Relaxed structures: PtHgPb4

In PtHgPb4, every Pt atom was replaced by Ni or Pd. Each began in the structure of PtHgPb4, and the atoms and the lattice relaxed within its symmetry.

PtHgPb4 (I422), relaxed in rSCAN (VASP):
{"group": "I422", "cell": {"a": 7.469, "c": 5.644}, "sites": [["Hg", "2a", 0, 0, 0], ["Pb", "8j", 0.1589, 0.3411, 0.75], ["Pt", "2b", 0, 0, 0.5]]}

NiHgPb4 (I422), unstable to distortion according to a learned potential, relaxed in PBE (VASP):
{"group": "I422", "cell": {"a": 7.538, "c": 5.558}, "sites": [["Hg", "2a", 0, 0, 0], ["Ni", "2b", 0, 0, 0.5], ["Pb", "8j", 0.1593, 0.3407, 0.75]]}

NiHgPb4 (I422), unstable to distortion according to a learned potential, relaxed in rSCAN (VASP):
{"group": "I422", "cell": {"a": 7.435, "c": 5.503}, "sites": [["Hg", "2a", 0, 0, 0], ["Ni", "2b", 0, 0, 0.5], ["Pb", "8j", 0.1597, 0.3403, 0.75]]}

PdHgPb4 (I422), relaxed in rSCAN (VASP):
{"group": "I422", "cell": {"a": 7.413, "c": 5.721}, "sites": [["Hg", "2a", 0, 0, 0], ["Pb", "8j", 0.1593, 0.3407, 0.75], ["Pd", "2b", 0, 0, 0.5]]}
